Relaxed structures: VMo6

Films of VMo6 with (10-11) faces were cut to different thicknesses. Each has the bulk's composition, and bare surfaces. Indices refer to the conventional cell of the ordered crystal (R-3m). On the cubic axes of the simpler crystal in which V and Mo aren't told apart, (10-11) is of the type {433}. The in-plane lattice was held at the bulk's, and all atoms relaxed.

VMo6 (R-3m), relaxed in r2SCAN+rVV10:
{"group": "R-3m", "cell": {"a": 4.411, "c": 18.91}, "sites": [["Mo", "6c", 0, 0, 0.1424], ["Mo", "6c", 0, 0, 0.2863], ["Mo", "6c", 0, 0, 0.4273], ["V", "3a", 0, 0, 0]]}

The (10-11) surface of VMo6 (R-3m), 3.7 Å film, relaxed in r2SCAN:
7
Lattice="4.421 0 0 -2.2105 6.4453 0 0 0 16.1862" pbc="T T F"
Mo 0 2.272 6.782
Mo 2.21 6.059 7.146
Mo 2.21 3.331 7.775
V 2.21 0.757 8.093
Mo 0 4.629 8.411
Mo 0 1.902 9.041
Mo 2.21 5.688 9.404

The (10-11) surface of VMo6 (R-3m), 3.7 Å film, relaxed in PBEsol:
7
Lattice="4.3908 0 0 -2.1954 6.4042 0 0 0 16.1862" pbc="T T F"
Mo 0 2.26 6.785
Mo 2.195 6.038 7.149
Mo 2.195 3.321 7.776
V 2.195 0.753 8.093
Mo 0 4.588 8.41
Mo 0 1.871 9.038
Mo 2.195 5.65 9.402

The (10-11) surface of VMo6 (R-3m), 3.7 Å film, relaxed in r2SCAN+rVV10:
7
Lattice="4.4109 0 0 -2.2054 6.4306 0 0 0 16.1862" pbc="T T F"
Mo 0 2.266 6.779
Mo 2.205 6.044 7.145
Mo 2.205 3.325 7.773
V 2.205 0.756 8.093
Mo 0 4.617 8.413
Mo 0 1.898 9.041
Mo 2.205 5.676 9.407

The (10-11) surface of VMo6 (R-3m), 7.5 Å film, relaxed in r2SCAN:
14
Lattice="4.421 0 0 -2.2105 6.4453 0 0 0 19.9135" pbc="T T F"
Mo 0 2.187 6.721
Mo 2.21 6.084 7.168
Mo 2.21 3.357 7.605
V 2.21 0.764 8.103
Mo 0 4.562 8.512
Mo 0 1.892 9.155
Mo 2.21 5.693 9.663
Mo 2.21 3.024 10.251
Mo 2.21 0.38 10.759
Mo 0 4.156 11.401
V 0 1.508 11.81
Mo 2.21 5.361 12.309
Mo 2.21 2.633 12.745
Mo 2.21 0.085 13.193

The (10-11) surface of VMo6 (R-3m), 7.5 Å film, relaxed in PBEsol:
14
Lattice="4.3908 0 0 -2.1954 6.4042 0 0 0 19.9135" pbc="T T F"
Mo 0 2.163 6.742
Mo 2.195 6.044 7.189
Mo 2.195 3.338 7.616
V 2.195 0.756 8.113
Mo 0 4.529 8.523
Mo 0 1.878 9.167
Mo 2.195 5.654 9.67
Mo 2.195 3.009 10.244
Mo 2.195 0.38 10.746
Mo 0 4.133 11.39
V 0 1.502 11.8
Mo 2.195 5.324 12.298
Mo 2.195 2.618 12.725
Mo 2.195 0.095 13.172

The (10-11) surface of VMo6 (R-3m), 7.5 Å film, relaxed in r2SCAN+rVV10:
14
Lattice="4.4109 0 0 -2.2054 6.4306 0 0 0 19.9135" pbc="T T F"
Mo 0 2.184 6.723
Mo 2.205 6.069 7.167
Mo 2.205 3.352 7.607
V 2.205 0.762 8.104
Mo 0 4.553 8.517
Mo 0 1.887 9.157
Mo 2.205 5.681 9.664
Mo 2.205 3.017 10.249
Mo 2.205 0.38 10.756
Mo 0 4.145 11.396
V 0 1.505 11.809
Mo 2.205 5.346 12.306
Mo 2.205 2.629 12.746
Mo 2.205 0.083 13.191

The (10-11) surface of VMo6 (R-3m), 11.2 Å film, relaxed in r2SCAN:
21
Lattice="4.421 0 0 -2.2105 6.4453 0 0 0 23.6408" pbc="T T F"
Mo 0 2.209 6.719
Mo 2.21 6.082 7.168
Mo 2.21 3.355 7.609
V 2.21 0.745 8.104
Mo 0 4.583 8.509
Mo 0 1.891 9.136
Mo 2.21 5.709 9.643
Mo 2.21 3.021 10.199
Mo 2.21 0.395 10.738
Mo 0 4.176 11.266
V 0 1.515 11.82
Mo 2.21 5.299 12.375
Mo 2.21 2.635 12.902
Mo 2.21 0.009 13.441
Mo 0 3.766 13.998
Mo 0 1.138 14.504
Mo 2.21 4.892 15.132
V 2.21 2.285 15.537
Mo 0 6.12 16.032
Mo 0 3.393 16.473
Mo 0 0.821 16.922

The (10-11) surface of VMo6 (R-3m), 11.2 Å film, relaxed in PBEsol:
21
Lattice="4.3908 0 0 -2.1954 6.4042 0 0 0 23.6408" pbc="T T F"
Mo 0 2.19 6.751
Mo 2.195 6.046 7.201
Mo 2.195 3.336 7.631
V 2.195 0.737 8.125
Mo 0 4.551 8.528
Mo 0 1.878 9.162
Mo 2.195 5.671 9.663
Mo 2.195 3.003 10.211
Mo 2.195 0.391 10.745
Mo 0 4.149 11.269
V 0 1.505 11.82
Mo 2.195 5.265 12.372
Mo 2.195 2.619 12.896
Mo 2.195 0.007 13.429
Mo 0 3.744 13.977
Mo 0 1.132 14.479
Mo 2.195 4.864 15.113
V 2.195 2.273 15.515
Mo 0 6.079 16.01
Mo 0 3.368 16.44
Mo 0 0.821 16.889

The (10-11) surface of VMo6 (R-3m), 11.2 Å film, relaxed in r2SCAN+rVV10:
21
Lattice="4.4109 0 0 -2.2054 6.4306 0 0 0 23.6408" pbc="T T F"
Mo 0 2.204 6.723
Mo 2.205 6.068 7.171
Mo 2.205 3.348 7.614
V 2.205 0.743 8.109
Mo 0 4.573 8.515
Mo 0 1.887 9.143
Mo 2.205 5.696 9.649
Mo 2.205 3.014 10.204
Mo 2.205 0.394 10.741
Mo 0 4.165 11.268
V 0 1.511 11.82
Mo 2.205 5.288 12.372
Mo 2.205 2.629 12.9
Mo 2.205 0.008 13.437
Mo 0 3.758 13.992
Mo 0 1.136 14.498
Mo 2.205 4.88 15.126
V 2.205 2.279 15.532
Mo 0 6.105 16.027
Mo 0 3.386 16.47
Mo 0 0.818 16.917
